Relaxed structures: K2Ag2SiGeO6

In K2Ag2SiGeO6, every K atom was replaced by Rb or Cs. Each began in the structure of K2Ag2SiGeO6, and the atoms and the lattice relaxed within its symmetry.

Rb2Ag2SiGeO6 (C2), held on the lattice of K2Ag2SiGeO6, relaxed in PBEsol:
{"group": "C2", "cell": {"a": 6.151, "b": 11.128, "c": 5.187, "beta": 96.65}, "sites": [["Ag", "2a", 0, 0.4407, 0], ["Ag", "2b", 0, 0.5597, 0.5], ["Ge", "2a", 0, 0.054, 0], ["O", "2a", 0, 0.2082, 0], ["O", "2b", 0, 0.8018, 0.5], ["O", "4c", 0.1756, 0.0274, 0.3402], ["O", "4c", 0.1796, 0.9656, 0.8201], ["Rb", "2a", 0, 0.7394, 0], ["Rb", "2b", 0, 0.2644, 0.5], ["Si", "2b", 0, 0.9457, 0.5]]}
